Relaxed structures: MgS

Films of MgS with (001) faces were cut to different thicknesses. Each has the bulk's composition, and bare surfaces. The in-plane lattice was held at the bulk's, and all atoms relaxed.

The (001) surface of MgS (Fm-3m), 7.8 Å film, relaxed in r2SCAN (VASP):
6
Lattice="3.673 0 0 0 3.673 0 0 0 18.1798" pbc="T T F"
S 0.459 0.459 6.43
Mg 2.296 2.296 6.594
Mg 0.459 0.459 9.09
S 2.296 2.296 9.09
Mg 2.296 2.296 11.586
S 0.459 0.459 11.75

The (001) surface of MgS (Fm-3m), 7.8 Å film, relaxed in SCAN (VASP):
6
Lattice="3.6646 0 0 0 3.6646 0 0 0 18.1798" pbc="T T F"
S 0.458 0.458 6.44
Mg 2.29 2.29 6.596
Mg 0.458 0.458 9.09
S 2.29 2.29 9.09
Mg 2.29 2.29 11.584
S 0.458 0.458 11.74

The (001) surface of MgS (Fm-3m), 10.4 Å film, relaxed in r2SCAN (VASP):
8
Lattice="3.673 0 0 0 3.673 0 0 0 20.7697" pbc="T T F"
S 0.459 0.459 6.413
Mg 2.296 2.296 6.62
Mg 0.459 0.459 9.018
S 2.296 2.296 9.12
S 0.459 0.459 11.65
Mg 2.296 2.296 11.752
Mg 0.459 0.459 14.15
S 2.296 2.296 14.357

The (001) surface of MgS (Fm-3m), 10.4 Å film, relaxed in SCAN (VASP):
8
Lattice="3.6646 0 0 0 3.6646 0 0 0 20.7697" pbc="T T F"
S 0.458 0.458 6.409
Mg 2.29 2.29 6.621
Mg 0.458 0.458 9.01
S 2.29 2.29 9.119
S 0.458 0.458 11.651
Mg 2.29 2.29 11.759
Mg 0.458 0.458 14.149
S 2.29 2.29 14.361

The (001) surface of MgS (Fm-3m), 12.9 Å film, relaxed in r2SCAN (VASP):
10
Lattice="3.673 0 0 0 3.673 0 0 0 23.3596" pbc="T T F"
S 0.459 0.459 6.41
Mg 2.296 2.296 6.602
Mg 0.459 0.459 9.033
S 2.296 2.296 9.101
S 0.459 0.459 11.68
Mg 2.296 2.296 11.68
Mg 0.459 0.459 14.326
S 2.296 2.296 14.259
Mg 2.296 2.296 16.758
S 0.459 0.459 16.95

The (001) surface of MgS (Fm-3m), 12.9 Å film, relaxed in SCAN (VASP):
10
Lattice="3.6646 0 0 0 3.6646 0 0 0 23.3596" pbc="T T F"
S 0.458 0.458 6.417
Mg 2.29 2.29 6.607
Mg 0.458 0.458 9.039
S 2.29 2.29 9.098
S 0.458 0.458 11.68
Mg 2.29 2.29 11.68
Mg 0.458 0.458 14.321
S 2.29 2.29 14.262
Mg 2.29 2.29 16.753
S 0.458 0.458 16.943

The (001) surface of MgS (Fm-3m), 15.5 Å film, relaxed in r2SCAN (VASP):
12
Lattice="3.673 0 0 0 3.673 0 0 0 25.9495" pbc="T T F"
S 0.459 0.459 6.403
Mg 2.296 2.296 6.599
Mg 0.459 0.459 9.02
S 2.296 2.296 9.099
S 0.459 0.459 11.663
Mg 2.296 2.296 11.696
Mg 0.459 0.459 14.254
S 2.296 2.296 14.287
S 0.459 0.459 16.85
Mg 2.296 2.296 16.929
Mg 0.459 0.459 19.35
S 2.296 2.296 19.547

The (001) surface of MgS (Fm-3m), 15.5 Å film, relaxed in SCAN (VASP):
12
Lattice="3.6646 0 0 0 3.6646 0 0 0 25.9495" pbc="T T F"
S 0.458 0.458 6.39
Mg 2.29 2.29 6.586
Mg 0.458 0.458 9.002
S 2.29 2.29 9.079
S 0.458 0.458 11.65
Mg 2.29 2.29 11.689
Mg 0.458 0.458 14.261
S 2.29 2.29 14.299
S 0.458 0.458 16.87
Mg 2.29 2.29 16.947
Mg 0.458 0.458 19.364
S 2.29 2.29 19.56
